Relaxed structures: Ta3TiSi8

A uniaxial stress strained Ta3TiSi8 along [010]. Positive strain is tensile. Indices refer to the conventional cell of the ordered crystal (C222). The atoms and the rest of the lattice relaxed, so that the only stress is the imposed one.

Ta3TiSi8 (C222), relaxed in LAK (VASP):
{"group": "C222", "cell": {"a": 8.452, "b": 8.633, "c": 4.798}, "sites": [["Si", "4e", 0.1516, 0, 0], ["Si", "4f", 0.1468, 0.5, 0.5], ["Si", "8l", 0.0972, 0.2521, 0.754], ["Ta", "2d", 0, 0, 0.5], ["Ta", "4k", 0.25, 0.25, 0.2525], ["Ti", "2b", 0, 0.5, 0]]}

Ta3TiSi8 (C222), relaxed in WC (SIESTA):
{"group": "C222", "cell": {"a": 8.305, "b": 8.652, "c": 4.768}, "sites": [["Si", "4e", 0.1561, 0, 0], ["Si", "4f", 0.1513, 0.5, 0.5], ["Si", "8l", 0.0932, 0.2519, 0.7541], ["Ta", "2d", 0, 0, 0.5], ["Ta", "4k", 0.25, 0.25, 0.2522], ["Ti", "2b", 0, 0.5, 0]]}

Ta3TiSi8 (C222), -2.4% uniaxial strain along [010], relaxed in r2SCAN (VASP):
{"group": "C222", "cell": {"a": 8.411, "b": 8.469, "c": 4.804}, "sites": [["Si", "4g", 0, 0.3519, 0], ["Si", "4h", 0, 0.1522, 0.5], ["Si", "8l", 0.2478, 0.4037, 0.7456], ["Ta", "2a", 0, 0, 0], ["Ta", "4k", 0.25, 0.25, 0.2477], ["Ti", "2c", 0, 0.5, 0.5]]}

Ta3TiSi8 (C222), -2.4% uniaxial strain along [010], relaxed in PBEsol (VASP):
{"group": "C222", "cell": {"a": 8.363, "b": 8.429, "c": 4.793}, "sites": [["Si", "4e", 0.1552, 0, 0], ["Si", "4f", 0.1508, 0.5, 0.5], ["Si", "8l", 0.0935, 0.2524, 0.7548], ["Ta", "2d", 0, 0, 0.5], ["Ta", "4k", 0.25, 0.25, 0.2524], ["Ti", "2b", 0, 0.5, 0]]}

Ta3TiSi8 (C222), -2.4% uniaxial strain along [010], relaxed in LAK (VASP):
{"group": "C222", "cell": {"a": 8.425, "b": 8.552, "c": 4.827}, "sites": [["Si", "4g", 0, 0.3542, 0], ["Si", "4h", 0, 0.1501, 0.5], ["Si", "8l", 0.2477, 0.4016, 0.7457], ["Ta", "2a", 0, 0, 0], ["Ta", "4k", 0.25, 0.25, 0.2477], ["Ti", "2c", 0, 0.5, 0.5]]}

Ta3TiSi8 (C222), -2.4% uniaxial strain along [010], relaxed in WC (SIESTA):
{"group": "C222", "cell": {"a": 8.382, "b": 8.445, "c": 4.801}, "sites": [["Si", "4e", 0.1551, 0, 0], ["Si", "4f", 0.1507, 0.5, 0.5], ["Si", "8l", 0.0938, 0.2521, 0.7545], ["Ta", "2d", 0, 0, 0.5], ["Ta", "4k", 0.25, 0.25, 0.2522], ["Ti", "2b", 0, 0.5, 0]]}

Ta3TiSi8 (C222), -1.2% uniaxial strain along [010], relaxed in r2SCAN (VASP):
{"group": "C222", "cell": {"a": 8.429, "b": 8.514, "c": 4.79}, "sites": [["Si", "4e", 0.1527, 0, 0], ["Si", "4f", 0.1485, 0.5, 0.5], ["Si", "8l", 0.0959, 0.2521, 0.7542], ["Ta", "2d", 0, 0, 0.5], ["Ta", "4k", 0.25, 0.25, 0.2524], ["Ti", "2b", 0, 0.5, 0]]}

Ta3TiSi8 (C222), -1.2% uniaxial strain along [010], relaxed in PBEsol (VASP):
{"group": "C222", "cell": {"a": 8.326, "b": 8.533, "c": 4.776}, "sites": [["Si", "4e", 0.1557, 0, 0], ["Si", "4f", 0.1511, 0.5, 0.5], ["Si", "8l", 0.0932, 0.2523, 0.7545], ["Ta", "2d", 0, 0, 0.5], ["Ta", "4k", 0.25, 0.25, 0.2524], ["Ti", "2b", 0, 0.5, 0]]}

Ta3TiSi8 (C222), -1.2% uniaxial strain along [010], relaxed in LAK (VASP):
{"group": "C222", "cell": {"a": 8.506, "b": 8.529, "c": 4.813}, "sites": [["Si", "4e", 0.1508, 0, 0], ["Si", "4f", 0.1462, 0.5, 0.5], ["Si", "8l", 0.0978, 0.2522, 0.7541], ["Ta", "2d", 0, 0, 0.5], ["Ta", "4k", 0.25, 0.25, 0.2524], ["Ti", "2b", 0, 0.5, 0]]}

Ta3TiSi8 (C222), -1.2% uniaxial strain along [010], relaxed in WC (SIESTA):
{"group": "C222", "cell": {"a": 8.344, "b": 8.549, "c": 4.784}, "sites": [["Si", "4e", 0.1556, 0, 0], ["Si", "4f", 0.151, 0.5, 0.5], ["Si", "8l", 0.0935, 0.252, 0.7544], ["Ta", "2d", 0, 0, 0.5], ["Ta", "4k", 0.25, 0.25, 0.2522], ["Ti", "2b", 0, 0.5, 0]]}

Ta3TiSi8 (C222), +1.2% uniaxial strain along [010], relaxed in r2SCAN (VASP):
{"group": "C222", "cell": {"a": 8.339, "b": 8.721, "c": 4.76}, "sites": [["Si", "4e", 0.1539, 0, 0], ["Si", "4f", 0.1494, 0.5, 0.5], ["Si", "8l", 0.095, 0.2518, 0.7538], ["Ta", "2d", 0, 0, 0.5], ["Ta", "4k", 0.25, 0.25, 0.2524], ["Ti", "2b", 0, 0.5, 0]]}

Ta3TiSi8 (C222), +1.2% uniaxial strain along [010], relaxed in PBEsol (VASP):
{"group": "C222", "cell": {"a": 8.252, "b": 8.74, "c": 4.747}, "sites": [["Si", "4e", 0.1566, 0, 0], ["Si", "4f", 0.1518, 0.5, 0.5], ["Si", "8l", 0.0927, 0.252, 0.7541], ["Ta", "2d", 0, 0, 0.5], ["Ta", "4k", 0.25, 0.25, 0.2525], ["Ti", "2b", 0, 0.5, 0]]}

Ta3TiSi8 (C222), +1.2% uniaxial strain along [010], relaxed in LAK (VASP):
{"group": "C222", "cell": {"a": 8.402, "b": 8.736, "c": 4.784}, "sites": [["Si", "4e", 0.1524, 0, 0], ["Si", "4f", 0.1474, 0.5, 0.5], ["Si", "8l", 0.0966, 0.252, 0.7539], ["Ta", "2d", 0, 0, 0.5], ["Ta", "4k", 0.25, 0.25, 0.2525], ["Ti", "2b", 0, 0.5, 0]]}

Ta3TiSi8 (C222), +1.2% uniaxial strain along [010], relaxed in WC (SIESTA):
{"group": "C222", "cell": {"a": 8.269, "b": 8.756, "c": 4.755}, "sites": [["Si", "4e", 0.1565, 0, 0], ["Si", "4f", 0.1517, 0.5, 0.5], ["Si", "8l", 0.0929, 0.2517, 0.7539], ["Ta", "2d", 0, 0, 0.5], ["Ta", "4k", 0.25, 0.25, 0.2523], ["Ti", "2b", 0, 0.5, 0]]}

Ta3TiSi8 (C222), +2.4% uniaxial strain along [010], relaxed in r2SCAN (VASP):
{"group": "C222", "cell": {"a": 8.299, "b": 8.824, "c": 4.749}, "sites": [["Si", "4e", 0.1545, 0, 0], ["Si", "4f", 0.1499, 0.5, 0.5], ["Si", "8l", 0.0945, 0.2516, 0.7536], ["Ta", "2d", 0, 0, 0.5], ["Ta", "4k", 0.25, 0.25, 0.2525], ["Ti", "2b", 0, 0.5, 0]]}

Ta3TiSi8 (C222), +2.4% uniaxial strain along [010], relaxed in PBEsol (VASP):
{"group": "C222", "cell": {"a": 8.218, "b": 8.844, "c": 4.737}, "sites": [["Si", "4e", 0.157, 0, 0], ["Si", "4f", 0.1522, 0.5, 0.5], ["Si", "8l", 0.0924, 0.2518, 0.7538], ["Ta", "2d", 0, 0, 0.5], ["Ta", "4k", 0.25, 0.25, 0.2526], ["Ti", "2b", 0, 0.5, 0]]}

Ta3TiSi8 (C222), +2.4% uniaxial strain along [010], relaxed in LAK (VASP):
{"group": "C222", "cell": {"a": 8.354, "b": 8.84, "c": 4.773}, "sites": [["Si", "4e", 0.1532, 0, 0], ["Si", "4f", 0.1481, 0.5, 0.5], ["Si", "8l", 0.0959, 0.2519, 0.7538], ["Ta", "2d", 0, 0, 0.5], ["Ta", "4k", 0.25, 0.25, 0.2526], ["Ti", "2b", 0, 0.5, 0]]}

Ta3TiSi8 (C222), +2.4% uniaxial strain along [010], relaxed in WC (SIESTA):
{"group": "C222", "cell": {"a": 8.236, "b": 8.86, "c": 4.744}, "sites": [["Si", "4e", 0.157, 0, 0], ["Si", "4f", 0.1521, 0.5, 0.5], ["Si", "8l", 0.0926, 0.2516, 0.7537], ["Ta", "2d", 0, 0, 0.5], ["Ta", "4k", 0.25, 0.25, 0.2524], ["Ti", "2b", 0, 0.5, 0]]}

Ta3TiSi8 (C222), +2.4% uniaxial strain along [010], other dimensions held, relaxed in r2SCAN (VASP):
{"group": "C222", "cell": {"a": 8.385, "b": 8.824, "c": 4.774}, "sites": [["Si", "4e", 0.1534, 0, 0], ["Si", "4f", 0.149, 0.5, 0.5], ["Si", "8l", 0.0955, 0.2515, 0.7536], ["Ta", "2d", 0, 0, 0.5], ["Ta", "4k", 0.25, 0.25, 0.2524], ["Ti", "2b", 0, 0.5, 0]]}

Ta3TiSi8 (C222), +2.4% uniaxial strain along [010], other dimensions held, relaxed in PBEsol (VASP):
{"group": "C222", "cell": {"a": 8.287, "b": 8.844, "c": 4.76}, "sites": [["Si", "4e", 0.1563, 0, 0], ["Si", "4f", 0.1516, 0.5, 0.5], ["Si", "8l", 0.0929, 0.2517, 0.7538], ["Ta", "2d", 0, 0, 0.5], ["Ta", "4k", 0.25, 0.25, 0.2525], ["Ti", "2b", 0, 0.5, 0]]}

Ta3TiSi8 (C222), +2.4% uniaxial strain along [010], other dimensions held, relaxed in LAK (VASP):
{"group": "C222", "cell": {"a": 8.454, "b": 8.84, "c": 4.798}, "sites": [["Si", "4e", 0.1518, 0, 0], ["Si", "4f", 0.1469, 0.5, 0.5], ["Si", "8l", 0.0971, 0.2518, 0.7537], ["Ta", "2d", 0, 0, 0.5], ["Ta", "4k", 0.25, 0.25, 0.2525], ["Ti", "2b", 0, 0.5, 0]]}

Ta3TiSi8 (C222), +2.4% uniaxial strain along [010], other dimensions held, relaxed in WC (SIESTA):
{"group": "C222", "cell": {"a": 8.304, "b": 8.86, "c": 4.768}, "sites": [["Si", "4e", 0.1563, 0, 0], ["Si", "4f", 0.1515, 0.5, 0.5], ["Si", "8l", 0.0932, 0.2515, 0.7537], ["Ta", "2d", 0, 0, 0.5], ["Ta", "4k", 0.25, 0.25, 0.2523], ["Ti", "2b", 0, 0.5, 0]]}
